Crystal record: VCr3W2 (Amm2)

VCr3W2 was built from V2W (I4/mmm) by replacing 75% of the V by Cr in an ordered pattern.

Method
The geometry is from r2SCAN (our DFT code, 500 eV cutoff) under symmetry constraints. Values from the hybrid HSE06 (our DFT code) and PBEsol (our DFT code) follow a separate relaxation.

Computing times, on virtual CPUs of a shared AMD EPYC server
Method | k-points | One run
r2SCAN (our DFT code) | 10×9×10 | 86 s on 1 CPU
PBEsol (our DFT code) | 10×9×10 | 54 s on 1 CPU
LAK (VASP) | 10×9×10 | not given
HSE06 (our DFT code) | 8×7×8 | 2.3 min on 4 CPUs
RPA@r2SCAN (VASP) | n/a | not given
One run is the wall time to compute the 6-atom cell from scratch, at fixed geometry with those k-points, plus any analysis of its bands, orbitals and charges, which differs between methods. The RPA's time for a cell covers about twenty starts of its program, on the primitive cell and several k-meshes, which count as one run.

The properties listed below are for a state with no moment on Cr. HSE06 tends to make a metal's bands too wide and its moments too large, so a GGA is often nearer to measurement. The density of states is a broadened average over interpolated bands, and can be 20% or more from the value at the Fermi level itself. A review of the runs doubts the formation energy from r2SCAN (our DFT code), LAK (VASP) and HSE06 (our DFT code), as the reference from which the result counts may be unsound.

Structure
The crystal is orthorhombic (Amm2). Its primitive cell in JSON:
{"lattice_angstrom": [[2.9795, 2.9795, 0.0], [-2.9783, 2.9783, 0.0], [-1.4898, -1.4898, 4.4604]], "species": ["Cr", "Cr", "Cr", "V", "W", "W"], "fractional": [[0.8305, 0.5, 0.661], [0.3287, 0.0, 0.6574], [0.6706, 0.0, 0.3412], [0.1738, 0.5, 0.3477], [0.9977, 0.0, 0.9954], [0.4987, 0.5, 0.9974]]}

Properties
Property | r2SCAN | HSE06 | PBEsol
Formation energy (eV/atom) | 0.118 | 0.479 | −0.006
Volume per atom (Å³) | 13.19 | 13.04 | 12.98
Bulk modulus (GPa) | n/a | 288 | 279
Density of states within 0.4 eV of E_F (states/eV per atom) | 0.51 | 0.38 | 0.57
Shear modulus (GPa) | n/a | 117 | 118

It has no band gap in r2SCAN, and the states at the Fermi level are mainly Cr d and W d. It has none in HSE06 either. The machine-learned potential SevenNet-0 disagrees on the shear modulus, giving 16 GPa.

Stability
At 0 K, r2SCAN finds no imaginary vibration at the zone centre. In r2SCAN it is unstable against its elements. The RPA's numerical error is about 5 meV per atom in a crystal with a clear gap and 15 in one without, or at times three times that, so it doesn't resolve smaller differences. Its formation energies count from magnetic elements whose own energies can be 0.1 to 0.2 eV per atom off. Between two structures, the frozen 4f shell of W can add up to 5 meV per atom for each 1% by which their volumes differ. In RPA@r2SCAN (VASP), at the r2SCAN geometry, this crystal's formation energy from the elements is 0.000 eV/atom, and its energy of mixing from V2W and Cr2W in the I4/mmm structure is −53.5 meV/atom.